Computed properties of Cs4Pt2S2TeSe (Cm)

This crystal was modelled from Cs2PtSSe (Imm2) by replacing 50% of the Se by Te in an ordered pattern.

How was it computed?
Our DFT code relaxed the cell in HSE06, with our DFT code's soft PAW datasets, plane waves to 420 eV, Gaussian smearing of 0.02 eV. That geometry also served for G0W0@r2SCAN (VASP).

Computing times, on virtual CPUs of a shared AMD EPYC server
Method | k-points | One run
HSE06 (our DFT code) | 4×4×4 | 85 s on 4 CPUs
r2SCAN (our DFT code) | 4×4×4 | 96 s on 1 CPU
rMGGAC (VASP) | 4×4×4 | not given
mBJ (VASP) | 4×4×4 | not given
DSH (VASP) | 2×2×2 | not given
G0W0@r2SCAN (VASP) | 2×2×2 | not given
evGW0@PBEsol (VASP) | 2×2×2 | not given
One run is the wall time to compute the 10-atom cell from scratch, at fixed geometry with those k-points, plus any analysis of its bands, orbitals and charges, which differs between methods. One run of DSH (VASP) leaves out the run for its permittivity.

The G0W0@r2SCAN k-mesh misses a band edge, which was reached by a step of 0.09 eV along the r2SCAN bands. Spin-orbit coupling is left out of the properties listed below, though the crystal holds Pt and Te. The formation energy's elemental references include the S8 molecule.

Where are the atoms?
The crystal is monoclinic (Cm). Its primitive cell in fractional coordinates:
a, b, c = 6.971, 6.971, 7.624 Å; α, β, γ = 106.01°, 106.01°, 101.9°
S 0.2882 0.2882 0.3937
S 0.2798 0.2798 0.8903
Te 0.6933 0.6933 0.5994
Se 0.6772 0.6772 0.0893
Cs 0.8194 0.1952 0.4991
Cs 0.819 0.2093 0.009
Cs 0.1952 0.8194 0.4991
Cs 0.2093 0.819 0.009
Pt 0.4706 0.4706 0.7402
Pt 0.4718 0.4718 0.2325

What does the calculation predict?
Method | Band gap (eV) | Formation energy (eV/atom) | Volume per atom (Å³)
HSE06 | 2.09 | −1.008 | 32.59
G0W0@r2SCAN | 2.37 | n/a | n/a

In HSE06 the gap is indirect. The self-consistent evGW0@PBEsol in the program VASP gives a band gap of 2.28 eV. Local-orbital PBEsol in the program CP2K disagrees on the band gap, giving 0.86 eV. LDA in our DFT code disagrees on the band gap, giving 0.97 eV.

What is known of its stability?
At 0 K, HSE06 finds no imaginary vibration at the zone centre. Its HSE06 energy of mixing from Cs2PtSSe and Cs2PtSTe in the Imm2 structure is +4 meV/atom.